Relaxed structures: Zn2STe

One point defect at a time was put into Zn2STe: Te-on-Zn antisite (site 6 of 6); Te vacancy (site 3 of 3). The perfect cell has 36 atoms. Its lattice was held, and the atoms relaxed.

Zn2STe (P3m1), relaxed in PBEsol (Quantum ESPRESSO):
{"group": "P3m1", "cell": {"a": 4.041, "c": 19.86}, "sites": [["S", "1b", "1/3", "2/3", 0.2981], ["S", "1b", "1/3", "2/3", 0.9644], ["S", "1c", "2/3", "1/3", 0.4475], ["Te", "1a", 0, 0, 0.1292], ["Te", "1a", 0, 0, 0.6124], ["Te", "1c", "2/3", "1/3", 0.7955], ["Zn", "1a", 0, 0, 0.48], ["Zn", "1a", 0, 0, 0.9969], ["Zn", "1b", "1/3", "2/3", 0.1822], ["Zn", "1b", "1/3", "2/3", 0.8484], ["Zn", "1c", "2/3", "1/3", 0.3304], ["Zn", "1c", "2/3", "1/3", 0.665]]}

A neutral Te-on-Zn antisite (site 6 of 6) in Zn2STe (P3m1), 36-atom cell, spin-polarized, relaxed in PBEsol (Quantum ESPRESSO):
{"group": "P31m", "cell": {"a": 6.999, "c": 19.86}, "sites": [["S", "3c", 0, 0.3359, 0.3038], ["S", "3c", 0, 0.3807, 0.9595], ["S", "3c", 0, 0.6669, 0.45], ["Te", "1a", 0, 0, 0.1333], ["Te", "1a", 0, 0, 0.6107], ["Te", "1a", 0, 0, 0.96], ["Te", "2b", "1/3", "2/3", 0.1363], ["Te", "2b", "1/3", "2/3", 0.612], ["Te", "3c", 0, 0.6735, 0.7918], ["Zn", "1a", 0, 0, 0.4795], ["Zn", "2b", "1/3", "2/3", 0.0067], ["Zn", "2b", "1/3", "2/3", 0.4801], ["Zn", "3c", 0, 0.3234, 0.1884], ["Zn", "3c", 0, 0.3422, 0.8432], ["Zn", "3c", 0, 0.668, 0.6622], ["Zn", "3c", 0, 0.6683, 0.3333]]}

A neutral Te vacancy (site 3 of 3) in Zn2STe (P3m1), 36-atom cell, relaxed in PBEsol (Quantum ESPRESSO):
{"group": "P31m", "cell": {"a": 6.999, "c": 19.86}, "sites": [["S", "3c", 0, 0.3273, 0.2938], ["S", "3c", 0, 0.3317, 0.9686], ["S", "3c", 0, 0.6649, 0.4456], ["Te", "1a", 0, 0, 0.6118], ["Te", "2b", "1/3", "2/3", 0.1383], ["Te", "2b", "1/3", "2/3", 0.6126], ["Te", "3c", 0, 0.6675, 0.7974], ["Zn", "1a", 0, 0, 0.4773], ["Zn", "1a", 0, 0, 0.9795], ["Zn", "2b", "1/3", "2/3", 0.008], ["Zn", "2b", "1/3", "2/3", 0.4786], ["Zn", "3c", 0, 0.2394, 0.1767], ["Zn", "3c", 0, 0.335, 0.8511], ["Zn", "3c", 0, 0.6672, 0.6654], ["Zn", "3c", 0, 0.6674, 0.3272]]}
